Relaxed structures: Zr4PdAg

Films of Zr4PdAg were cut with (110) or (101) faces. Each has the bulk's composition, and bare surfaces. The in-plane lattice was held at the bulk's, and all atoms relaxed.

The (110) surface of Zr4PdAg (P4/mmm), 9.3 Å film, relaxed in r2SCAN:
24
Lattice="11.3592 0 0 0 4.6729 0 0 0 19.9458" pbc="T T F"
Zr 1.646 0 6.497
Zr 9.713 0 6.497
Pd 0 2.336 6.52
Ag 5.68 0 6.629
Zr 3.83 2.336 6.637
Zr 7.529 2.336 6.637
Pd 0 0 8.663
Zr 3.724 0 8.783
Zr 7.636 0 8.783
Zr 1.698 2.336 8.773
Zr 9.661 2.336 8.773
Ag 5.68 2.336 8.889
Ag 5.68 0 11.057
Zr 1.698 0 11.173
Zr 9.661 0 11.173
Zr 3.724 2.336 11.163
Zr 7.636 2.336 11.163
Pd 0 2.336 11.282
Zr 3.83 0 13.309
Zr 7.529 0 13.309
Ag 5.68 2.336 13.317
Pd 0 0 13.426
Zr 1.646 2.336 13.449
Zr 9.713 2.336 13.449

The (110) surface of Zr4PdAg (P4/mmm), 9.3 Å film, relaxed in PBEsol:
24
Lattice="11.2038 0 0 0 4.6304 0 0 0 19.9458" pbc="T T F"
Zr 1.616 0 6.528
Zr 9.588 0 6.528
Pd 0 2.315 6.529
Ag 5.602 0 6.651
Zr 3.772 2.315 6.661
Zr 7.432 2.315 6.661
Pd 0 0 8.754
Zr 3.674 0 8.788
Zr 7.529 0 8.788
Zr 1.674 2.315 8.775
Zr 9.53 2.315 8.775
Ag 5.602 2.315 8.913
Ag 5.602 0 11.033
Zr 1.674 0 11.171
Zr 9.53 0 11.171
Pd 0 2.315 11.192
Zr 3.674 2.315 11.158
Zr 7.529 2.315 11.158
Zr 3.772 0 13.285
Zr 7.432 0 13.285
Ag 5.602 2.315 13.295
Pd 0 0 13.417
Zr 1.616 2.315 13.418
Zr 9.588 2.315 13.418

The (101) surface of Zr4PdAg (P4/mmm), 12.6 Å film, relaxed in r2SCAN:
24
Lattice="11.83 0 0 0 3.3043 0 0 0 24.622" pbc="T T F"
Zr 0.98 1.652 6.596
Zr 7.841 0 6.678
Ag 5.013 1.652 7.316
Pd 10.755 0 7.393
Zr 2.632 0 8.568
Zr 8.796 1.652 8.884
Zr 6.189 0 9.475
Zr 0.135 1.652 9.591
Ag 4.132 1.652 10.831
Pd 10.082 0 10.969
Zr 1.775 0 11.68
Zr 7.698 1.652 11.722
Zr 5.4 0 12.942
Zr 11.308 1.652 12.9
Pd 8.924 0 13.653
Ag 3.044 1.652 13.791
Zr 7.041 1.652 15.031
Zr 0.987 0 15.147
Zr 10.21 1.652 15.737
Zr 4.544 0 16.054
Pd 8.251 0 17.229
Ag 2.163 1.652 17.305
Zr 11.165 0 17.944
Zr 6.195 1.652 18.026

The (101) surface of Zr4PdAg (P4/mmm), 12.6 Å film, relaxed in PBEsol:
24
Lattice="11.6724 0 0 0 3.2742 0 0 0 24.622" pbc="T T F"
Zr 7.678 0 6.744
Zr 1.03 1.637 6.666
Pd 10.612 0 7.388
Ag 4.944 1.637 7.369
Zr 2.64 0 8.633
Zr 8.708 1.637 8.897
Zr 6.127 0 9.513
Zr 0.128 1.637 9.585
Ag 4.104 1.637 10.87
Pd 9.913 0 10.979
Zr 1.745 0 11.663
Zr 7.602 1.637 11.743
Zr 11.151 1.637 12.879
Zr 5.335 0 12.959
Pd 8.839 0 13.643
Ag 2.976 1.637 13.752
Zr 6.952 1.637 15.036
Zr 0.953 0 15.109
Zr 10.044 1.637 15.725
Zr 4.44 0 15.989
Pd 8.14 0 17.234
Ag 2.136 1.637 17.253
Zr 11.074 0 17.878
Zr 6.05 1.637 17.956
